Crystal record: TiGaAl2Sb4 (P-4m2)

This crystal was modelled from InGaAl2Sb4 (P-4m2; itself made from InAlSb2 by substitution) by replacing In by Ti.

The geometry is from PBE (420 eV cutoff) under symmetry constraints. Values from the machine-learned potential PET-OMat-S and r2SCAN follow a separate relaxation.

Computing times, on virtual CPUs of a shared Intel Xeon (Granite Rapids) server
Method | k-points | One run
PBE | 9×9×3 | 3.1 min on 2 CPUs
r2SCAN | 9×9×3 | 2.8 min on 4 CPUs
HSE06 | 5×5×2 | 5 min on 6 CPUs
PET-OMat-S | n/a | under 1 s on 1 CPU
One run is the wall time to compute the 8-atom cell from scratch, at fixed geometry with those k-points, plus any analysis of its bands, orbitals and charges, which differs between methods.

The density of states is a broadened average over interpolated bands, and can be 20% or more from the value at the Fermi level itself. Bulk TiGaAl2Sb4 was computed with parallel spins. At its relaxed geometry under PBE, the lower of two antiparallel starts ends within 15 meV per magnetic atom, so the true order is left open.

Property | PBE | PET-OMat-S | r2SCAN
Formation energy (eV/atom) | −0.038 | −0.025 | −0.150
Spin moment per atom (μB) | 0.12 | n/a | 0.12
Volume per atom (Å³) | 30.61 | 30.67 | 30.05
Bulk modulus (GPa) | 47 | 47 | n/a
Density of states at E_F (states/eV per atom) | 0.56 | n/a | n/a
Shear modulus (GPa) | 16 | 16 | n/a
Highest phonon at Γ (cm⁻¹) | 309 | 314 | n/a

It has no band gap in PBE, and the states at the Fermi level are mainly Ti d.

At 0 K, PBE finds no imaginary vibration at the zone centre.

data_TiGaAl2Sb4
_symmetry_space_group_name_H-M 'P-4m2'
_symmetry_Int_Tables_number 115
_cell_length_a 4.39
_cell_length_b 4.39
_cell_length_c 12.708
_cell_angle_alpha 90
_cell_angle_beta 90
_cell_angle_gamma 90
loop_
_atom_site_label
_atom_site_fract_x
_atom_site_fract_y
_atom_site_fract_z
Al1 0 0 0.2546
Ga1 0.5 0.5 0.5
Ti1 0.5 0.5 0
Sb1 0.5 0 0.1302
Sb2 0 0.5 0.3776